Relaxed structures from a DFT study of Pb on Hf's site in HfO2 (P21/c)

They can include metastable forms and reference structures, such as a clean host or a free molecule. Learned potentials proposed many of the starting structures, and made any amorphous part.

A periodic cell (Hf23O48Pb), relaxed in r2SCAN:
72
Lattice="5.9776 -5.1817 -5.2301 5.9776 5.1817 -5.2301 3.3847 0 10.4407" pbc="T T T"
O 8.467 0.86 -7.032
Hf 10.184 -0.22 -6.758
Hf 7.298 -2.796 -6.334
Hf 7.302 2.371 -6.323
O 9.029 -1.724 -6.047
O 10.845 1.249 -5.348
O 6.18 3.899 -5.153
O 11.339 -1.255 -5.117
O 6.218 -1.243 -5.118
O 8.042 -3.379 -4.448
O 8.034 1.739 -4.421
Hf 9.782 2.782 -4.158
Hf 9.775 -2.364 -4.146
Hf 6.87 0.217 -3.707
Hf 11.984 0.217 -3.716
O 8.605 -0.846 -3.435
O 5.26 -3.829 -2.704
O 5.293 1.314 -2.737
O 10.413 1.333 -2.739
O 5.797 -1.336 -2.504
O 10.907 -1.329 -2.508
O 5.751 3.792 -2.485
O 2.495 0.865 -1.805
O 7.611 0.864 -1.811
O 12.715 0.86 -1.821
O 7.644 -4.304 -1.734
Hf 14.431 -0.214 -1.558
Hf 4.217 -0.217 -1.53
Hf 9.334 -0.212 -1.538
Hf 6.44 -2.794 -1.081
Hf 6.442 2.357 -1.081
O 3.043 -1.727 -0.811
O 8.162 -1.716 -0.814
O 8.164 3.447 -0.818
O 4.869 1.251 -0.117
O 9.98 1.259 -0.128
O 5.361 -1.26 0.108
O 10.473 -1.253 0.101
O 7.164 -3.432 0.821
O 7.177 1.723 0.812
O 12.289 1.73 0.796
Hf 8.897 -2.366 1.076
Hf 8.898 2.803 1.076
Pb 0.918 0.18 1.528
Hf 6 0.212 1.527
Hf 11.12 0.218 1.508
O 2.726 -0.87 1.824
O 7.727 -0.858 1.795
O 12.836 -0.866 1.782
O 7.728 4.323 1.781
O 9.549 -3.845 2.469
O 4.44 1.343 2.498
O 9.549 1.335 2.482
O 4.956 -1.339 2.737
O 10.035 -1.328 2.709
O 10.035 3.845 2.709
O 6.744 0.867 3.417
Hf 3.389 -0.225 3.731
Hf 8.464 -0.211 3.687
Hf 5.582 -2.812 4.132
Hf 5.569 2.378 4.126
O 7.294 -1.72 4.407
O 7.286 3.452 4.397
O 9.081 -3.892 5.037
O 4.007 1.258 5.11
O 9.114 1.258 5.093
O 4.497 -1.257 5.34
O 6.306 1.72 6.023
Hf 8.035 -2.365 6.296
Hf 8.011 2.789 6.299
Hf 5.139 0.213 6.75
O 6.861 -0.869 7.021

A periodic cell (Hf23O48Pb, charge +2), relaxed in r2SCAN:
72
Lattice="5.9776 -5.1817 -5.2301 5.9776 5.1817 -5.2301 3.3847 0 10.4407" pbc="T T T"
O 8.451 0.813 -7.025
Hf 10.126 -0.274 -6.71
Hf 7.296 2.347 -6.351
O 8.951 -1.846 -5.897
O 10.82 1.264 -5.367
O 6.132 3.826 -5.206
O 6.267 -1.296 -5.13
O 11.316 -1.252 -5.111
O 8.008 1.763 -4.434
Hf 9.751 2.768 -4.182
Hf 9.859 -2.33 -4.046
Hf 6.875 0.218 -3.72
Hf 11.997 0.235 -3.749
O 8.646 -0.789 -3.46
O 7.942 -3.318 -3.36
O 10.447 1.345 -2.762
O 5.312 -3.898 -2.68
O 5.278 1.309 -2.726
O 5.759 -1.307 -2.53
O 10.919 -1.322 -2.509
O 5.736 3.786 -2.475
O 7.923 -3.954 -1.973
O 7.632 0.924 -1.857
O 12.787 0.932 -1.907
O 2.44 0.868 -1.742
Hf 9.331 -0.177 -1.551
Hf 14.421 -0.243 -1.601
Hf 4.176 -0.194 -1.53
Hf 6.372 -2.714 -1.117
Hf 6.44 2.346 -1.086
O 3.025 -1.736 -0.825
O 8.093 -1.608 -0.81
O 8.113 3.573 -0.825
O 10.011 1.28 -0.155
O 4.839 1.265 -0.092
O 5.347 -1.266 0.085
O 10.453 -1.26 0.078
O 7.24 -3.573 0.602
O 7.213 1.688 0.754
O 12.363 1.658 0.76
Hf 8.876 -2.371 0.995
Hf 8.904 2.803 1.051
Pb 0.806 0.03 1.457
Hf 6.031 0.208 1.502
Hf 11.13 0.209 1.478
O 7.681 -0.945 1.818
O 2.697 -0.813 1.8
O 7.695 4.265 1.803
O 12.793 -0.951 1.863
O 9.525 -3.84 2.421
O 9.562 1.319 2.447
O 4.515 1.336 2.498
O 4.948 -1.338 2.718
O 10.015 -1.326 2.65
O 10.021 3.837 2.684
O 6.784 0.887 3.386
Hf 3.483 -0.254 3.699
Hf 8.451 -0.208 3.672
Hf 10.601 -2.73 3.964
Hf 5.614 -2.82 4.117
Hf 5.582 2.371 4.126
O 7.315 -1.713 4.444
O 7.241 3.498 4.434
O 9.243 -3.905 5.051
O 4.024 1.235 5.082
O 9.107 1.221 5.089
O 4.515 -1.276 5.32
O 6.299 1.682 6.017
Hf 8.043 -2.355 6.307
Hf 7.975 2.739 6.3
Hf 5.12 0.19 6.743
O 6.834 -0.887 7.034

A periodic cell (Hf23O48Pb, charge -2), relaxed in r2SCAN:
72
Lattice="5.9776 -5.1817 -5.2301 5.9776 5.1817 -5.2301 3.3847 0 10.4407" pbc="T T T"
O 8.423 0.814 -7.022
Hf 10.2 -0.21 -6.769
Hf 7.31 -2.801 -6.315
Hf 7.283 2.365 -6.331
O 9.024 -1.683 -6.074
O 10.86 1.209 -5.294
O 6.226 -1.255 -5.116
O 11.361 -1.26 -5.094
O 8.075 -3.266 -4.479
O 8.021 1.753 -4.412
Hf 9.77 -2.349 -4.165
Hf 9.803 2.76 -4.151
Hf 6.867 0.202 -3.717
Hf 11.975 0.212 -3.691
O 8.626 -0.813 -3.432
O 5.287 1.251 -2.757
O 10.398 1.336 -2.709
O 5.115 -3.722 -2.574
O 5.844 -1.327 -2.509
O 10.892 -1.32 -2.49
O 5.598 3.657 -2.413
O 2.5 0.846 -1.804
O 12.696 0.844 -1.803
O 7.606 0.862 -1.805
O 7.678 -4.296 -1.577
Hf 14.436 -0.223 -1.556
Hf 4.226 -0.244 -1.542
Hf 9.322 -0.214 -1.524
Hf 6.429 -2.827 -1.073
Hf 6.42 2.334 -1.073
O 3.037 -1.744 -0.811
O 8.154 -1.71 -0.802
O 8.149 3.427 -0.815
O 4.863 1.232 -0.119
O 9.971 1.256 -0.116
O 5.361 -1.27 0.098
O 10.455 -1.253 0.114
O 7.167 1.716 0.833
O 12.274 1.739 0.817
O 7.138 -3.402 0.887
Hf 8.893 -2.377 1.085
Hf 8.89 2.796 1.069
Pb 0.93 0.126 1.506
Hf 5.988 0.19 1.545
Hf 11.117 0.215 1.517
O 12.834 -0.839 1.743
O 7.744 -0.844 1.79
O 7.726 4.318 1.783
O 2.895 -0.91 1.885
O 9.565 -3.868 2.439
O 4.445 1.347 2.5
O 9.526 1.341 2.486
O 10.024 -1.342 2.711
O 10.059 3.841 2.659
O 5.096 -1.354 2.758
O 6.752 0.876 3.423
Hf 3.371 -0.23 3.734
Hf 8.458 -0.23 3.698
Hf 5.593 -2.812 4.143
Hf 5.555 2.376 4.129
O 7.275 -1.696 4.43
O 7.183 3.502 4.404
O 8.991 -3.813 4.927
O 9.107 1.2 5.1
O 4.026 1.26 5.126
O 9.459 3.742 5.121
O 4.483 -1.261 5.326
O 6.316 1.705 6.022
Hf 8.064 -2.407 6.311
Hf 8.004 2.784 6.287
Hf 5.145 0.198 6.742
O 6.872 -0.89 7.022

A periodic cell (Hf23O48Pb, charge -1, atomic moments summing to 0.9 μB), relaxed in r2SCAN:
72
Lattice="5.9776 -5.1817 -5.2301 5.9776 5.1817 -5.2301 3.3847 0 10.4407" pbc="T T T"
O 8.448 0.838 -7.028
Hf 10.198 -0.21 -6.768
Hf 7.305 -2.794 -6.332
Hf 7.294 2.37 -6.329
O 9.033 -1.703 -6.066
O 10.855 1.232 -5.321
O 6.127 3.816 -5.244
O 11.354 -1.253 -5.109
O 6.224 -1.243 -5.122
O 8.062 -3.302 -4.468
O 8.03 1.749 -4.418
Hf 9.78 -2.349 -4.159
Hf 9.798 2.771 -4.157
Hf 6.87 0.213 -3.714
Hf 11.983 0.217 -3.707
O 8.62 -0.823 -3.437
O 5.291 1.287 -2.748
O 10.41 1.337 -2.725
O 5.186 -3.769 -2.636
O 5.822 -1.325 -2.507
O 10.904 -1.323 -2.501
O 5.678 3.726 -2.454
O 2.499 0.859 -1.805
O 7.611 0.866 -1.81
O 12.708 0.855 -1.815
O 7.667 -4.295 -1.654
Hf 14.436 -0.217 -1.56
Hf 4.223 -0.229 -1.537
Hf 9.33 -0.21 -1.534
Hf 6.436 -2.809 -1.081
Hf 6.432 2.35 -1.082
O 3.042 -1.732 -0.811
O 8.161 -1.709 -0.812
O 8.161 3.439 -0.819
O 4.868 1.245 -0.121
O 9.978 1.259 -0.123
O 5.363 -1.26 0.103
O 10.467 -1.25 0.105
O 7.172 1.724 0.822
O 12.284 1.739 0.805
O 7.152 -3.412 0.852
Hf 8.896 -2.368 1.076
Hf 8.895 2.801 1.071
Pb 0.928 0.162 1.514
Hf 5.998 0.206 1.532
Hf 11.121 0.22 1.512
O 7.736 -0.848 1.79
O 12.836 -0.85 1.758
O 7.731 4.324 1.777
O 2.816 -0.893 1.856
O 9.56 -3.852 2.45
O 4.444 1.349 2.495
O 9.537 1.341 2.482
O 5.021 -1.343 2.747
O 10.031 -1.331 2.706
O 10.047 3.844 2.681
O 6.747 0.873 3.419
Hf 3.387 -0.225 3.733
Hf 8.462 -0.216 3.69
Hf 5.59 -2.81 4.137
Hf 5.563 2.379 4.126
O 7.285 -1.705 4.413
O 7.238 3.474 4.393
O 9.035 -3.847 4.974
O 9.111 1.233 5.093
O 4.017 1.262 5.117
O 4.494 -1.257 5.334
O 6.311 1.715 6.021
Hf 8.055 -2.384 6.302
Hf 8.01 2.789 6.291
Hf 5.145 0.208 6.744
O 6.869 -0.877 7.019

A periodic cell (Hf23O48Pb, charge +1, atomic moments summing to 0.9 μB), relaxed in r2SCAN:
72
Lattice="5.9776 -5.1817 -5.2301 5.9776 5.1817 -5.2301 3.3847 0 10.4407" pbc="T T T"
O 8.421 0.775 -7.005
Hf 10.142 -0.265 -6.727
Hf 7.286 2.352 -6.356
O 8.945 -1.87 -5.893
O 10.843 1.238 -5.37
O 6.095 3.773 -5.277
O 6.278 -1.305 -5.124
O 11.309 -1.266 -5.099
O 7.998 1.795 -4.424
Hf 9.784 2.746 -4.211
Hf 9.838 -2.33 -4.038
Hf 11.998 0.237 -3.754
Hf 6.864 0.226 -3.732
O 8.645 -0.76 -3.493
O 7.928 -3.104 -2.989
O 10.439 1.339 -2.762
O 5.23 -3.839 -2.659
O 5.27 1.309 -2.733
O 5.762 -1.277 -2.539
O 10.899 -1.327 -2.51
O 5.699 3.771 -2.466
O 7.878 -4.106 -1.851
O 7.617 0.912 -1.85
O 12.766 0.9 -1.894
O 2.426 0.85 -1.742
Hf 9.327 -0.171 -1.557
Hf 14.429 -0.247 -1.601
Hf 4.179 -0.202 -1.537
Hf 6.414 -2.725 -1.176
Hf 6.422 2.353 -1.098
O 3.037 -1.763 -0.854
O 8.127 3.553 -0.852
O 8.119 -1.623 -0.815
O 9.999 1.274 -0.158
O 4.829 1.259 -0.095
O 5.366 -1.271 0.056
O 10.454 -1.256 0.081
O 7.2 -3.508 0.67
O 7.199 1.7 0.754
O 12.337 1.671 0.776
Hf 8.87 -2.372 0.999
Hf 8.9 2.8 1.039
Pb 0.897 0.042 1.415
Hf 6.023 0.199 1.488
Hf 11.122 0.206 1.485
O 7.707 -0.904 1.792
O 2.881 -0.81 1.778
O 7.701 4.273 1.782
O 12.781 -0.944 1.85
O 9.53 -3.847 2.396
O 9.55 1.327 2.445
O 4.512 1.329 2.494
O 5.048 -1.355 2.73
O 10.005 -1.33 2.651
O 10.03 3.836 2.657
O 6.781 0.891 3.384
Hf 3.532 -0.284 3.693
Hf 8.441 -0.21 3.672
Hf 10.583 -2.739 3.957
Hf 5.629 -2.832 4.12
Hf 5.576 2.373 4.129
O 7.314 -1.713 4.434
O 7.203 3.519 4.427
O 9.145 -3.852 4.969
O 4.036 1.226 5.08
O 9.102 1.197 5.09
O 4.524 -1.288 5.315
O 6.306 1.69 6.017
Hf 8.053 -2.378 6.313
Hf 7.985 2.764 6.293
Hf 5.13 0.187 6.734
O 6.842 -0.881 7.019

A periodic cell (Hf47O96Pb), relaxed in r2SCAN:
144
Lattice="-4.249 10.3634 -5.2171 -4.249 -10.3634 -5.2171 -6.8419 0 10.4537" pbc="T T T"
Pb -7.584 0.179 -8.906
O -8.732 -1.388 -7.687
O -6.863 -4.315 -7.019
O -6.828 0.88 -6.94
Hf -10.272 -0.219 -6.722
Hf -8.033 -2.82 -6.287
Hf -8.039 2.385 -6.28
O -6.314 -1.726 -6.02
O -6.32 3.47 -6.011
O -4.529 -9.071 -5.397
O -4.49 -3.921 -5.335
O -9.609 1.254 -5.316
O -4.484 1.261 -5.32
O -4.493 6.436 -5.334
O -9.124 -1.258 -5.087
O -7.294 -3.462 -4.398
O -7.305 1.739 -4.384
O -7.31 6.899 -4.408
Hf -5.576 -7.551 -4.136
Hf -10.689 -2.375 -4.119
Hf -5.576 -2.375 -4.129
Hf -5.578 2.814 -4.123
Hf -5.605 7.972 -4.127
Hf -8.471 -4.97 -3.686
Hf -3.352 -4.966 -3.693
Hf -8.471 0.216 -3.682
Hf -3.358 0.224 -3.69
Hf -8.477 5.393 -3.682
Hf -3.357 5.399 -3.694
O -6.75 -6.05 -3.412
O -11.862 -0.87 -3.401
O -6.75 -0.866 -3.412
O -6.754 4.317 -3.406
O -4.966 -9.011 -2.689
O -10.035 -3.849 -2.715
O -4.926 -3.848 -2.724
O -10.04 1.332 -2.709
O -4.931 1.336 -2.718
O -4.932 6.497 -2.723
O -4.435 -6.516 -2.489
O -9.554 -1.336 -2.48
O -4.443 -1.334 -2.49
O -9.552 3.843 -2.481
O -4.442 3.845 -2.489
O -7.728 -4.32 -1.794
O -2.615 -4.313 -1.8
O -12.844 0.864 -1.789
O -7.732 0.86 -1.788
O -2.624 0.87 -1.807
O -7.731 6.048 -1.791
Hf -6.009 -5.402 -1.52
Hf -11.124 -0.218 -1.507
Hf -6.009 -0.217 -1.518
Hf -6.011 4.964 -1.517
Hf -8.894 -2.808 -1.079
Hf -3.796 -2.81 -1.088
Hf -8.9 2.369 -1.072
Hf -3.793 2.377 -1.079
Hf -8.904 7.554 -1.073
O -7.181 -6.909 -0.799
O -12.298 -1.723 -0.787
O -7.178 -1.727 -0.802
O -2.082 -1.725 -0.809
O -7.183 3.454 -0.799
O -2.078 3.467 -0.807
O -7.188 8.637 -0.791
O -10.461 -3.933 -0.109
O -5.363 -3.929 -0.112
O -10.468 1.253 -0.098
O -5.359 1.254 -0.11
O -10.469 6.437 -0.101
O -5.356 6.435 -0.107
O -9.98 -6.441 0.126
O -4.875 -6.439 0.126
O -9.978 -1.262 0.128
O -4.873 -1.257 0.122
O -9.976 3.927 0.131
O -4.875 3.924 0.123
O -8.16 -8.642 0.818
O -13.273 -3.453 0.826
O -8.158 -3.458 0.817
O -8.16 1.72 0.821
O -3.051 1.726 0.811
O -13.269 1.799 0.796
O -8.159 6.903 0.821
Hf -6.442 -7.561 1.097
Hf -11.528 -2.402 1.09
Hf -6.439 -2.374 1.093
Hf -11.538 2.817 1.104
Hf -6.442 2.803 1.092
Hf -9.324 -4.97 1.534
Hf -9.334 0.213 1.541
Hf -4.221 0.217 1.529
Hf -9.329 5.399 1.539
O -7.609 -6.051 1.811
O -12.615 -0.879 1.845
O -7.611 -0.867 1.81
O -2.508 -0.87 1.81
O -12.715 4.328 1.82
O -7.61 4.313 1.811
O -10.893 -3.855 2.507
O -5.79 -3.848 2.502
O -10.893 1.341 2.519
O -5.789 1.334 2.5
O -10.895 6.517 2.509
O -10.418 -6.512 2.732
O -5.304 -1.338 2.734
O -5.301 3.844 2.732
O -10.411 3.853 2.745
O -10.418 9.026 2.735
O -10.387 -1.342 2.755
O -8.586 -4.318 3.427
O -8.59 0.866 3.434
O -3.487 0.861 3.428
O -8.584 6.046 3.431
Hf -11.986 -5.396 3.711
Hf -6.867 -5.399 3.707
Hf -11.947 -0.223 3.749
Hf -6.871 -0.218 3.704
Hf -11.987 4.967 3.713
Hf -6.866 4.96 3.701
Hf -9.764 -7.979 4.127
Hf -4.652 2.372 4.142
Hf -9.761 7.548 4.143
Hf -9.755 -2.815 4.15
Hf -9.76 2.378 4.15
O -8.035 -6.901 4.419
O -8.038 -1.728 4.425
O -8.041 3.458 4.421
O -6.218 1.255 5.108
O -10.854 -6.426 5.345
O -5.734 -1.258 5.345
O -10.892 9.077 5.314
O -10.843 -1.255 5.359
O -10.847 3.926 5.355
O -9.02 -3.459 6.043
O -9.02 1.725 6.042
Hf -7.302 -2.374 6.318
Hf -7.304 2.809 6.312
Hf -5.084 0.213 6.751
O -8.483 -0.866 7.028
O -8.479 4.315 7.034
O -6.65 1.335 7.705
Hf -7.751 -0.214 8.911

A periodic cell (Hf47O96Pb, charge +2), relaxed in r2SCAN:
144
Lattice="-4.249 10.3634 -5.2171 -4.249 -10.3634 -5.2171 -6.8419 0 10.4537" pbc="T T T"
Pb -7.678 0.031 -8.967
O -9.132 1.31 -7.877
O -8.723 -1.396 -7.681
O -6.545 1.219 -7.152
O -6.859 -4.294 -7.022
Hf -10.297 -0.229 -6.699
Hf -8.04 -2.825 -6.271
Hf -8.088 2.469 -6.275
O -6.356 -1.61 -6.02
O -6.371 3.559 -5.97
O -4.494 -3.929 -5.338
O -4.461 1.235 -5.322
O -9.615 1.271 -5.313
O -4.499 6.421 -5.327
O -9.132 -1.255 -5.082
O -7.23 1.615 -4.544
O -7.277 -3.465 -4.42
O -7.328 6.859 -4.416
Hf -5.568 -7.538 -4.117
Hf -10.695 -2.367 -4.104
Hf -5.58 -2.362 -4.125
Hf -5.578 2.809 -4.139
Hf -5.654 7.923 -4.13
Hf -8.477 -4.963 -3.69
Hf -3.342 -4.955 -3.691
Hf -8.467 0.21 -3.687
Hf -3.358 0.22 -3.685
Hf -8.496 5.374 -3.653
Hf -3.369 5.39 -3.695
O -6.759 -6.059 -3.412
O -11.873 -0.858 -3.375
O -6.768 -0.894 -3.384
O -6.792 4.249 -3.369
O -10.038 -3.846 -2.715
O -4.935 -3.835 -2.725
O -10.043 1.323 -2.696
O -4.917 1.338 -2.72
O -4.943 6.489 -2.717
O -4.467 -6.484 -2.489
O -9.559 -1.327 -2.474
O -4.446 -1.325 -2.496
O -9.58 3.829 -2.452
O -4.435 3.847 -2.489
O -7.734 -4.302 -1.805
O -2.618 -4.291 -1.816
O -7.705 0.901 -1.828
O -2.595 0.885 -1.813
O -7.726 6.046 -1.793
O -12.884 0.872 -1.703
Hf -6.039 -5.383 -1.515
Hf -11.134 -0.207 -1.489
Hf -6.008 -0.216 -1.515
Hf -6.013 4.947 -1.509
Hf -8.895 -2.791 -1.078
Hf -3.825 -2.813 -1.095
Hf -8.894 2.36 -1.062
Hf -3.782 2.378 -1.079
Hf -8.912 7.535 -1.071
O -7.194 -6.891 -0.77
O -12.314 -1.721 -0.781
O -7.186 -1.712 -0.782
O -2.115 -1.726 -0.807
O -7.192 3.459 -0.775
O -2.04 3.455 -0.792
O -7.201 8.635 -0.775
O -12.354 3.345 -0.635
O -10.469 -3.917 -0.108
O -5.378 -3.942 -0.102
O -10.496 1.266 -0.062
O -5.332 1.257 -0.109
O -10.474 6.416 -0.094
O -5.356 6.434 -0.101
O -4.876 -6.453 0.139
O -9.976 -6.428 0.118
O -9.986 -1.255 0.13
O -4.871 -1.264 0.125
O -4.862 3.919 0.122
O -9.983 3.92 0.158
O -8.169 -8.651 0.837
O -8.151 -3.473 0.821
O -13.289 -3.44 0.83
O -8.145 1.703 0.813
O -2.995 1.692 0.801
O -8.16 6.91 0.828
Hf -6.459 -7.577 1.115
Hf -11.539 -2.414 1.071
Hf -6.429 -2.388 1.103
Hf -6.429 2.801 1.097
Hf -11.444 2.846 1.214
Hf -9.319 -4.959 1.522
Hf -9.292 0.201 1.538
Hf -4.211 0.21 1.528
Hf -9.306 5.411 1.544
O -7.596 -0.886 1.821
O -2.499 -0.887 1.829
O -12.635 -0.827 1.838
O -7.604 4.307 1.815
O -12.676 4.372 1.816
O -7.658 -6.112 1.886
O -13.358 1.853 1.926
O -10.888 -3.857 2.501
O -5.82 -3.884 2.526
O -10.813 1.332 2.539
O -5.774 1.324 2.497
O -10.884 6.519 2.513
O -10.44 -6.502 2.696
O -10.392 -1.352 2.749
O -5.286 -1.358 2.734
O -5.291 3.843 2.728
O -10.421 9.025 2.729
O -10.396 3.849 2.759
O -8.561 0.848 3.445
O -3.47 0.877 3.425
O -8.574 6.04 3.433
O -8.609 -4.375 3.46
Hf -12.008 -5.375 3.706
Hf -11.845 -0.257 3.739
Hf -6.85 -0.228 3.709
Hf -11.997 4.99 3.723
Hf -6.849 4.965 3.694
Hf -6.901 -5.446 3.753
Hf -9.835 -7.907 4.007
Hf -4.655 2.374 4.144
Hf -9.759 7.529 4.128
Hf -9.736 -2.836 4.156
Hf -9.731 2.362 4.165
O -8.026 -1.75 4.416
O -8.032 3.459 4.414
O -11.192 -9.085 5.091
O -6.212 1.254 5.108
O -10.809 -6.461 5.35
O -5.73 -1.261 5.35
O -10.944 9.01 5.269
O -10.828 -1.277 5.353
O -10.857 3.906 5.355
O -9.022 -3.456 6.04
O -9.014 1.717 6.041
Hf -7.293 -2.387 6.31
Hf -7.317 2.815 6.282
Hf -5.091 0.2 6.76
O -8.483 -0.881 7.031
O -8.487 4.322 7.032
O -6.667 1.345 7.689
Hf -7.767 -0.246 8.883

A periodic cell (Hf47O96Pb, charge -2), relaxed in r2SCAN:
144
Lattice="-4.249 10.3634 -5.2171 -4.249 -10.3634 -5.2171 -6.8419 0 10.4537" pbc="T T T"
Pb -7.545 0.126 -8.941
O -8.893 -1.523 -7.613
O -6.862 -4.317 -7.032
O -6.794 0.893 -6.784
Hf -10.261 -0.211 -6.733
Hf -8.053 -2.845 -6.29
Hf -8.053 2.354 -6.278
O -6.331 -1.746 -6.022
O -6.328 3.48 -6.004
O -4.613 -8.98 -5.512
O -4.487 -3.911 -5.34
O -9.617 1.232 -5.256
O -4.454 1.265 -5.301
O -4.497 6.368 -5.335
O -9.125 -1.264 -5.059
O -7.299 -3.474 -4.385
O -7.319 6.888 -4.416
O -7.336 1.772 -4.326
Hf -5.548 -7.586 -4.128
Hf -10.687 -2.371 -4.119
Hf -5.584 -2.378 -4.139
Hf -5.584 2.802 -4.128
Hf -5.618 7.967 -4.144
Hf -8.46 -4.987 -3.685
Hf -3.347 -4.959 -3.697
Hf -8.482 0.217 -3.671
Hf -3.36 0.224 -3.692
Hf -8.472 5.386 -3.692
Hf -3.359 5.384 -3.709
O -6.743 -6.067 -3.409
O -11.85 -0.868 -3.392
O -6.758 -0.865 -3.418
O -6.756 4.314 -3.408
O -4.937 6.425 -2.753
O -10.026 -3.854 -2.722
O -4.934 -3.848 -2.732
O -10.05 1.334 -2.681
O -4.949 1.322 -2.724
O -5.112 -8.902 -2.559
O -4.392 -6.484 -2.497
O -9.557 -1.344 -2.469
O -4.461 -1.34 -2.504
O -9.54 3.84 -2.49
O -4.445 3.818 -2.497
O -7.725 -4.338 -1.792
O -2.611 -4.296 -1.804
O -7.744 0.84 -1.765
O -12.844 0.857 -1.778
O -2.64 0.872 -1.821
O -7.728 6.046 -1.794
Hf -5.997 -5.422 -1.531
Hf -11.129 -0.226 -1.495
Hf -6.01 -0.219 -1.524
Hf -6.007 4.955 -1.531
Hf -8.89 -2.821 -1.086
Hf -3.815 -2.811 -1.095
Hf -8.905 2.362 -1.065
Hf -3.785 2.373 -1.08
Hf -8.89 7.562 -1.074
O -7.173 -6.922 -0.803
O -12.307 -1.729 -0.785
O -7.177 -1.744 -0.817
O -2.205 -1.661 -0.801
O -7.18 3.439 -0.811
O -2.111 3.502 -0.798
O -7.202 8.649 -0.772
O -10.44 -3.957 -0.119
O -5.376 -3.942 -0.116
O -10.467 1.244 -0.086
O -5.364 1.252 -0.119
O -10.459 6.445 -0.102
O -5.364 6.426 -0.112
O -9.97 -6.449 0.127
O -4.878 -6.443 0.12
O -9.968 -1.275 0.12
O -4.899 -1.257 0.117
O -9.945 3.941 0.119
O -4.88 3.923 0.116
O -8.154 -8.633 0.823
O -13.281 -3.451 0.822
O -8.161 -3.453 0.817
O -8.164 1.721 0.826
O -3.059 1.732 0.813
O -13.237 1.944 0.768
O -8.155 6.901 0.824
Hf -6.433 -7.567 1.1
Hf -11.508 -2.42 1.092
Hf -6.44 -2.376 1.088
Hf -11.532 2.834 1.082
Hf -6.444 2.796 1.084
Hf -9.316 -4.978 1.536
Hf -4.222 0.215 1.519
Hf -9.322 5.4 1.545
Hf -9.348 0.196 1.56
O -7.589 -6.031 1.786
O -7.587 -0.851 1.792
O -2.523 -0.855 1.789
O -7.601 4.311 1.802
O -12.682 4.377 1.799
O -12.42 -0.905 1.899
O -10.888 -3.86 2.508
O -5.776 -3.845 2.492
O -5.794 1.338 2.487
O -10.877 1.355 2.533
O -10.887 6.529 2.51
O -10.409 -6.51 2.733
O -5.298 -1.347 2.722
O -5.297 3.837 2.729
O -10.389 9.036 2.678
O -10.227 -1.353 2.786
O -10.396 3.864 2.751
O -8.566 -4.305 3.415
O -3.531 0.825 3.441
O -8.563 0.874 3.432
O -8.573 6.03 3.429
Hf -11.99 -5.401 3.716
Hf -6.843 -5.385 3.693
Hf -6.854 -0.217 3.693
Hf -11.992 4.952 3.712
Hf -6.862 4.952 3.695
Hf -11.964 -0.225 3.754
Hf -9.752 -7.974 4.145
Hf -4.643 2.366 4.136
Hf -9.786 7.553 4.134
Hf -9.734 -2.81 4.151
Hf -9.755 2.373 4.151
O -7.994 -6.871 4.362
O -8.006 -1.728 4.428
O -8.028 3.453 4.419
O -6.204 1.255 5.091
O -11.01 8.911 5.138
O -10.854 -6.403 5.338
O -5.712 -1.251 5.325
O -10.852 -1.256 5.358
O -10.831 3.895 5.354
O -9.009 -3.445 6.047
O -8.995 1.711 6.038
Hf -7.284 -2.365 6.311
Hf -7.29 2.801 6.315
Hf -5.076 0.212 6.743
O -8.484 -0.873 7.029
O -8.47 4.303 7.035
O -6.629 1.322 7.664
Hf -7.75 -0.221 8.909
